Computed properties of InZr3Bi5 (P6/mmm)

InZr3Bi5 was derived from InTi3Bi5 (P6/mmm) by replacing Ti by Zr.

Method
r2SCAN: meta-GGA DFT (VASP), gave the structure
HSE06: hybrid DFT (VASP), at the r2SCAN geometry
PBEsol: plane-wave DFT (VASP), relaxed for itself
PET-OMat-S: machine-learned potential, relaxed for itself

Computing times, on virtual CPUs of a shared AMD EPYC server
Method | k-points | One run
r2SCAN (VASP) | 7×7×4 | not given
r2SCAN (GPAW) | 7×7×4 | 4.5 min on 8 CPUs
PBEsol (VASP) | 7×7×4 | not given
rMS-RPBEl (VASP) | 7×7×4 | not given
HSE06 (VASP) | 6×6×4 | not given
PET-OMat-S | n/a | under 1 s on 1 CPU
One run is the wall time to compute the 9-atom cell from scratch, at fixed geometry with those k-points, plus any analysis of its bands, orbitals and charges, which differs between methods. HSE06 (VASP) takes its exact exchange from every second k-point along each axis.

A machine-learned potential finds that this structure, once disturbed, distorts and gains at least 51 meV per atom. In a related crystal, the density of states at E_F still moved on a denser k-mesh. HSE06 tends to make a metal's bands too wide and its moments too large, so a GGA is often nearer to measurement. The density of states is a broadened average over interpolated bands, and can be 20% or more from the value at the Fermi level itself.

Structure
data_InZr3Bi5
_symmetry_space_group_name_H-M 'P6/mmm'
_symmetry_Int_Tables_number 191
_cell_length_a 6.065
_cell_length_b 6.065
_cell_length_c 9.081
_cell_angle_alpha 90
_cell_angle_beta 90
_cell_angle_gamma 120
loop_
_atom_site_label
_atom_site_fract_x
_atom_site_fract_y
_atom_site_fract_z
Zr1 0 0.5 0
In1 0 0 0.5
Bi1 0 0 0
Bi2 0.3333 0.6667 0.2868

Properties
Formation energy (eV/atom): r2SCAN gives −0.142, PBEsol gives −0.120, PET-OMat-S gives −0.096
Volume per atom (Å³): r2SCAN gives 32.14, PBEsol gives 30.30, PET-OMat-S gives 31.97
Density of states at E_F (states/eV per atom): r2SCAN gives 0.62, HSE06 gives 0.45, PBEsol gives 0.66

It has no band gap in r2SCAN, and the states at the Fermi level are mainly Zr d and Bi p. It has none in HSE06 either.

Stability
At 0 K, PET-OMat-S finds it unstable, with imaginary vibration at the zone centre (down to 76i cm⁻¹).